Relaxed structures: Ba3Ti2MnO9

One point defect at a time was put into Ba3Ti2MnO9: O vacancy (next to 2 Ti); Ba vacancy (site 1 of 2); Li interstitial. The perfect cell has 45 atoms. Its lattice was held, and the atoms relaxed.

Ba3Ti2MnO9 (P-3m1), spin-polarized, relaxed in r2SCAN+rVV10:
{"group": "P-3m1", "cell": {"a": 5.584, "c": 6.839}, "sites": [["Ba", "1a", 0, 0, 0], ["Ba", "2d", "1/3", "2/3", 0.6647], ["Mn", "1b", 0, 0, 0.5], ["O", "3e", 0, 0.5, 0], ["O", "6i", 0.164, 0.328, 0.3363], ["Ti", "2d", "1/3", "2/3", 0.1693]]}

A neutral O vacancy (next to 2 Ti) in Ba3Ti2MnO9 (P-3m1), 45-atom cell, spin-polarized, relaxed in r2SCAN:
{"group": "P-1", "cell": {"a": 8.855, "b": 8.855, "c": 8.855, "alpha": 66.42, "beta": 66.42, "gamma": 66.42}, "sites": [["Ba", "1a", 0, 0, 0], ["Ba", "2i", 0.115, 0.4436, 0.7728], ["Ba", "2i", 0.2228, 0.8909, 0.5531], ["Ba", "2i", 0.3313, 0.3294, 0.3403], ["Ba", "2i", 0.4459, 0.7811, 0.1134], ["Mn", "1h", 0.5, 0.5, 0.5], ["Mn", "2i", 0.1748, 0.1633, 0.17], ["O", "1f", 0.5, 0, 0.5], ["O", "1g", 0, 0.5, 0.5], ["O", "2i", 0.0466, 0.7224, 0.889], ["O", "2i", 0.0606, 0.2193, 0.3847], ["O", "2i", 0.1091, 0.9411, 0.2808], ["O", "2i", 0.1681, 0.1653, 0.6705], ["O", "2i", 0.1762, 0.6638, 0.1689], ["O", "2i", 0.2304, 0.3953, 0.0599], ["O", "2i", 0.2754, 0.612, 0.4518], ["O", "2i", 0.2762, 0.1147, 0.9502], ["O", "2i", 0.335, 0.8325, 0.8417], ["O", "2i", 0.3895, 0.0537, 0.2226], ["O", "2i", 0.3964, 0.5559, 0.75], ["O", "2i", 0.4444, 0.2808, 0.6114], ["Ti", "2i", 0.0628, 0.7223, 0.3899], ["Ti", "2i", 0.2472, 0.6231, 0.9414], ["Ti", "2i", 0.3864, 0.0561, 0.7247]]}

A neutral O vacancy (next to 2 Ti) in Ba3Ti2MnO9 (P-3m1), 45-atom cell, spin-polarized, relaxed in PBEsol:
{"group": "P-1", "cell": {"a": 8.794, "b": 8.794, "c": 8.794, "alpha": 66.42, "beta": 66.42, "gamma": 66.42}, "sites": [["Ba", "1a", 0, 0, 0], ["Ba", "2i", 0.1135, 0.4449, 0.7821], ["Ba", "2i", 0.2276, 0.8838, 0.5568], ["Ba", "2i", 0.3403, 0.3319, 0.3294], ["Ba", "2i", 0.4465, 0.7769, 0.1095], ["Mn", "1h", 0.5, 0.5, 0.5], ["Mn", "2i", 0.1697, 0.1744, 0.1635], ["O", "1e", 0.5, 0.5, 0], ["O", "1f", 0.5, 0, 0.5], ["O", "2i", 0.0515, 0.7226, 0.8858], ["O", "2i", 0.064, 0.2246, 0.3868], ["O", "2i", 0.112, 0.9556, 0.2754], ["O", "2i", 0.1574, 0.6662, 0.1711], ["O", "2i", 0.1687, 0.1779, 0.661], ["O", "2i", 0.2217, 0.3863, 0.0567], ["O", "2i", 0.2464, 0.6021, 0.4494], ["O", "2i", 0.2757, 0.1141, 0.9486], ["O", "2i", 0.329, 0.8349, 0.8351], ["O", "2i", 0.3877, 0.0587, 0.2185], ["O", "2i", 0.3897, 0.5552, 0.7202], ["O", "2i", 0.4524, 0.2776, 0.6118], ["Ti", "2i", 0.0569, 0.7544, 0.3773], ["Ti", "2i", 0.2745, 0.6124, 0.9435], ["Ti", "2i", 0.3924, 0.0597, 0.7236]]}

A neutral O vacancy (next to 2 Ti) in Ba3Ti2MnO9 (P-3m1), 45-atom cell, spin-polarized, relaxed in r2SCAN+rVV10:
{"group": "P-1", "cell": {"a": 8.829, "b": 8.829, "c": 8.829, "alpha": 66.42, "beta": 66.42, "gamma": 66.42}, "sites": [["Ba", "1a", 0, 0, 0], ["Ba", "2i", 0.115, 0.4437, 0.7731], ["Ba", "2i", 0.2227, 0.8904, 0.5536], ["Ba", "2i", 0.3313, 0.3296, 0.3403], ["Ba", "2i", 0.4455, 0.7811, 0.1136], ["Mn", "1h", 0.5, 0.5, 0.5], ["Mn", "2i", 0.1745, 0.1636, 0.1697], ["O", "1f", 0.5, 0, 0.5], ["O", "1g", 0, 0.5, 0.5], ["O", "2i", 0.0474, 0.7218, 0.8892], ["O", "2i", 0.0606, 0.2191, 0.3845], ["O", "2i", 0.1097, 0.9422, 0.2802], ["O", "2i", 0.1664, 0.1657, 0.6703], ["O", "2i", 0.1769, 0.6631, 0.1692], ["O", "2i", 0.2301, 0.3937, 0.0605], ["O", "2i", 0.2755, 0.1148, 0.9507], ["O", "2i", 0.2759, 0.6121, 0.4522], ["O", "2i", 0.335, 0.8316, 0.8419], ["O", "2i", 0.391, 0.0531, 0.2227], ["O", "2i", 0.3973, 0.5547, 0.7498], ["O", "2i", 0.4438, 0.2801, 0.6116], ["Ti", "2i", 0.0616, 0.7229, 0.39], ["Ti", "2i", 0.2483, 0.6226, 0.9418], ["Ti", "2i", 0.3877, 0.0561, 0.7245]]}

A neutral Ba vacancy (site 1 of 2) in Ba3Ti2MnO9 (P-3m1), 45-atom cell, spin-polarized, relaxed in r2SCAN:
{"group": "R-3", "cell": {"a": 9.7, "c": 20.577}, "sites": [["Ba", "6c", 0, 0, 0.3321], ["Ba", "18f", 0.0004, 0.6687, 0.7782], ["Mn", "3b", 0, 0, 0.5], ["Mn", "6c", 0, 0, 0.1676], ["O", "9e", 0, 0.5, 0], ["O", "18f", 0.0001, 0.1596, 0.7819], ["O", "18f", 0.0007, 0.1693, 0.1113], ["O", "18f", 0.001, 0.8375, 0.5544], ["O", "18f", 0.0044, 0.5019, 0.3335], ["Ti", "18f", 0.0081, 0.3246, 0.0541]]}

A neutral Ba vacancy (site 1 of 2) in Ba3Ti2MnO9 (P-3m1), 45-atom cell, spin-polarized, relaxed in PBEsol:
{"group": "R-3", "cell": {"a": 9.634, "c": 20.435}, "sites": [["Ba", "6c", 0, 0, 0.3325], ["Ba", "18f", 0.0007, 0.6685, 0.7781], ["Mn", "3b", 0, 0, 0.5], ["Mn", "6c", 0, 0, 0.1676], ["O", "9e", 0, 0.5, 0], ["O", "18f", 0, 0.8412, 0.2176], ["O", "18f", 0.0006, 0.838, 0.554], ["O", "18f", 0.0007, 0.1685, 0.1118], ["O", "18f", 0.0056, 0.5023, 0.3337], ["Ti", "18f", 0.0066, 0.3482, 0.7206]]}

A neutral Ba vacancy (site 1 of 2) in Ba3Ti2MnO9 (P-3m1), 45-atom cell, spin-polarized, relaxed in r2SCAN+rVV10:
{"group": "R-3", "cell": {"a": 9.671, "c": 20.516}, "sites": [["Ba", "6c", 0, 0, 0.3325], ["Ba", "18f", 0.0002, 0.6677, 0.7781], ["Mn", "3b", 0, 0, 0.5], ["Mn", "6c", 0, 0, 0.1672], ["O", "9e", 0, 0.5, 0], ["O", "18f", 0.0004, 0.161, 0.781], ["O", "18f", 0.0004, 0.168, 0.1119], ["O", "18f", 0.001, 0.8373, 0.5543], ["O", "18f", 0.0039, 0.5019, 0.3335], ["Ti", "18f", 0.0046, 0.3238, 0.0544]]}

A neutral Li interstitial in Ba3Ti2MnO9 (P-3m1), 45-atom cell, spin-polarized, relaxed in r2SCAN:
46
Lattice="5.6002 0 6.8589 -2.8001 4.8499 6.8589 -2.8001 -4.8499 6.8589" pbc="T T T"
Mn 0.008 -0.031 3.449
O 1.356 -0.774 4.524
O -1.476 -0.83 4.633
O 0.009 1.684 4.642
O 1.414 -2.373 6.798
O 2.808 0.032 6.847
O -1.417 2.419 6.849
O -1.435 -2.409 6.862
Ba 0.016 -0.018 6.869
Ba -2.794 4.844 6.862
Ti 0.032 -3.296 8.059
Ti -2.78 1.592 8.083
Ti 2.841 1.596 8.058
O -1.316 -4.02 9.115
O -1.388 0.781 9.109
O 1.399 0.812 9.149
O -2.829 3.136 9.092
O 0.049 -1.572 9.155
Ba 2.801 -1.634 9.168
O 4.228 0.792 9.171
Ba 0.017 3.23 9.172
Ba -2.56 -1.741 9.346
Mn 0.04 0 10.277
O -0.01 1.628 11.349
O 2.781 -3.278 11.405
O -4.25 -0.775 11.403
O -1.359 -0.753 11.374
O 1.331 -0.763 11.378
Ba -2.822 1.609 11.41
Ba 2.789 1.613 11.432
O 1.431 4.077 11.376
Ba 0.039 -3.221 11.456
Ti -2.83 -1.697 12.631
Ti 2.87 -1.616 12.602
Ti 0.01 3.249 12.584
Ba -0.191 0.125 13.483
O -1.431 -2.376 13.73
O 2.698 -0.062 13.749
O -2.814 0.053 13.706
O 1.352 2.438 13.655
O 1.348 -2.385 13.787
Li 1.357 -0.833 14.899
O 0.044 -1.579 16.01
O 1.381 0.719 15.979
O -1.357 0.809 15.975
Mn 0.01 -0.014 17.182

A neutral Li interstitial in Ba3Ti2MnO9 (P-3m1), 45-atom cell, spin-polarized, relaxed in PBEsol:
46
Lattice="5.562 0 6.8118 -2.781 4.8168 6.8118 -2.781 -4.8168 6.8118" pbc="T T T"
Mn 0 -0.022 3.418
O -1.374 -0.795 4.542
O 1.37 -0.793 4.525
O 0.006 1.555 4.552
Ba -2.783 -4.807 6.826
O -1.397 -2.409 6.834
O 1.375 -2.395 6.796
Ba -0.004 -0.009 6.819
O 2.791 0.02 6.802
O -1.405 2.398 6.81
Ti 0.021 -3.215 7.967
Ti -2.796 1.608 7.976
Ti 2.779 1.605 7.98
O -1.39 -4.056 9.124
O 0.039 -1.587 9.105
Ba 2.784 -1.608 9.086
O -1.362 0.779 9.088
O 1.384 0.801 9.094
O 4.204 0.788 9.113
O -2.79 3.217 9.112
Ba 0.003 3.215 9.09
Ba -2.547 -1.751 9.271
Mn 0.017 0.018 10.193
O 2.778 -3.235 11.34
O -4.192 -0.806 11.333
O -1.362 -0.787 11.317
O 1.374 -0.775 11.328
Ba -2.808 1.604 11.318
O -0.003 1.605 11.291
Ba 2.775 1.604 11.338
O 1.415 4.033 11.322
Ba 0.03 -3.205 11.365
Ti 0.005 3.259 12.441
Ti -2.828 -1.638 12.497
Ti 2.79 -1.601 12.457
Ba -0.207 0.129 13.393
O -1.399 -2.393 13.627
O -2.805 0 13.614
O 1.379 2.409 13.616
O 1.382 -2.348 13.669
O 2.723 -0.023 13.668
Li 1.371 -0.795 14.789
O 0.043 -1.556 15.893
O 1.368 0.742 15.892
O -1.358 0.787 15.895
Mn -0.002 -0.003 17.032

A neutral Li interstitial in Ba3Ti2MnO9 (P-3m1), 45-atom cell, spin-polarized, relaxed in r2SCAN+rVV10:
46
Lattice="5.5836 0 6.8387 -2.7918 4.8355 6.8387 -2.7918 -4.8355 6.8387" pbc="T T T"
Mn 0.005 -0.028 3.435
O 1.36 -0.777 4.517
O -1.468 -0.827 4.619
O 0.012 1.672 4.629
O -1.422 -2.407 6.848
O 1.41 -2.368 6.783
Ba 0.009 -0.015 6.847
O 2.799 0.03 6.828
O -1.412 2.411 6.831
Ba -2.789 4.833 6.844
Ti 0.023 -3.275 8.023
Ti -2.78 1.598 8.043
Ti 2.819 1.598 8.022
O -1.311 -4.011 9.092
O 0.05 -1.568 9.131
Ba 2.793 -1.626 9.136
O -1.377 0.774 9.091
O 1.391 0.807 9.128
O 4.219 0.788 9.148
O -2.817 3.131 9.071
Ba 0.013 3.223 9.138
Ba -2.556 -1.737 9.312
Mn 0.034 0.003 10.242
O -1.359 -0.757 11.347
O -0.009 1.621 11.318
O 1.425 4.061 11.348
O 2.774 -3.268 11.375
Ba 0.035 -3.211 11.417
O -4.228 -0.779 11.376
O 1.335 -0.768 11.355
Ba -2.815 1.606 11.372
Ba 2.781 1.609 11.395
Ti 0.005 3.245 12.533
Ti -2.825 -1.68 12.577
Ti 2.847 -1.608 12.55
Ba -0.19 0.127 13.449
O 1.359 2.424 13.625
O -1.418 -2.375 13.695
O 1.349 -2.378 13.747
O 2.695 -0.061 13.712
O -2.803 0.048 13.667
Li 1.355 -0.827 14.856
O 1.375 0.718 15.937
O -1.347 0.803 15.936
O 0.043 -1.574 15.965
Mn 0.006 -0.01 17.123
